Relaxed structures: Ti2NbN3

The Ti and Nb atoms of Ti2NbN3 were arranged in different patterns on the sites that they share. All patterns used one cell of 12 atoms with 6 of these sites, and the atoms and the lattice relaxed.

Ti2NbN3 (Fmmm), relaxed in PBEsol (VASP):
{"group": "Fmmm", "cell": {"a": 4.278, "b": 4.28, "c": 12.775}, "sites": [["N", "4b", 0, 0, 0.5], ["N", "8i", 0, 0, 0.1695], ["Nb", "4a", 0, 0, 0], ["Ti", "8i", 0, 0, 0.3316]]}

Ti2NbN3 (Fmmm), relaxed in vdW-DF-cx (SIESTA):
{"group": "Fmmm", "cell": {"a": 4.298, "b": 4.3, "c": 12.834}, "sites": [["N", "4b", 0, 0, 0.5], ["N", "8i", 0, 0, 0.1698], ["Nb", "4a", 0, 0, 0], ["Ti", "8i", 0, 0, 0.3321]]}

Ti2NbN3 (Cmcm), relaxed in vdW-DF-cx (SIESTA):
{"group": "Cmcm", "cell": {"a": 4.294, "b": 12.844, "c": 4.295}, "sites": [["N", "4c", 0, 0.088, 0.25], ["N", "4c", 0, 0.2546, 0.75], ["N", "4c", 0, 0.4178, 0.25], ["Nb", "4c", 0, 0.0849, 0.75], ["Ti", "4c", 0, 0.2539, 0.25], ["Ti", "4c", 0, 0.4175, 0.75]]}

Ti2NbN3 (Cmmm), relaxed in vdW-DF-cx (SIESTA):
{"group": "Cmmm", "cell": {"a": 4.297, "b": 12.858, "c": 4.292}, "sites": [["N", "2a", 0, 0, 0], ["N", "2c", 0, 0.5, 0.5], ["N", "4i", 0, 0.3322, 0], ["N", "4j", 0, 0.1612, 0.5], ["Nb", "4j", 0, 0.3309, 0.5], ["Ti", "2b", 0, 0.5, 0], ["Ti", "2d", 0, 0, 0.5], ["Ti", "4i", 0, 0.1635, 0]]}
